Tetragonal Cu3AuBr4 from first principles

This crystal was modelled from Ag3AuCl4 (I4/mmm; itself made from AgCl by substitution) by replacing Ag by Li, then replacing Cl by Br, then replacing Li by Cu.

How was it computed?
PBE: plane-wave DFT (VASP), gave the structure
PET-OMAD-S: machine-learned potential, relaxed for itself

Computing times, on virtual CPUs of a shared server
Method | k-points | One run
PBE (VASP) | 9×9×9 | 3.5 min on 4 CPUs
PET-OMAD-S | n/a | under 1 s on 1 CPU
One run is the wall time to compute the 8-atom cell from scratch, at fixed geometry with those k-points, plus any analysis of its bands, orbitals and charges, which differs between methods.

A machine-learned potential finds that this structure, once disturbed, distorts and gains at least 186 meV per atom. The density of states is a broadened average over interpolated bands, and can be 20% or more from the value at the Fermi level itself. The orbitals' densities at the program's own Fermi level add up to more than the PBE density of states. Two such values in three are over 10% too low, and some by half. The formation energy's elemental references include the Br2 molecule.

What does the calculation predict?
Property | PBE | PET-OMAD-S
Formation energy (eV/atom) | −0.061 | −0.062
Volume per atom (Å³) | 21.24 | 19.59
Density of states at E_F (states/eV per atom) | 0.21 | n/a

It has no band gap in PBE, and the states at the Fermi level are mainly Cu d and Br p.

What is known of its stability?
At 0 K, PET-OMAD-S finds it unstable, with imaginary vibration at the zone centre (down to 50i cm⁻¹).

Where are the atoms?
{"space_group": "I4/mmm (No. 139)", "abc_angstrom": [5.452, 5.452, 11.433], "angles": [90, 90, 90], "sites": [["Br", "4e", 0, 0, 0.2758], ["Br", "4c", 0, 0.5, 0], ["Cu", "4d", 0, 0.5, 0.25], ["Cu", "2b", 0, 0, 0.5], ["Au", "2a", 0, 0, 0]]}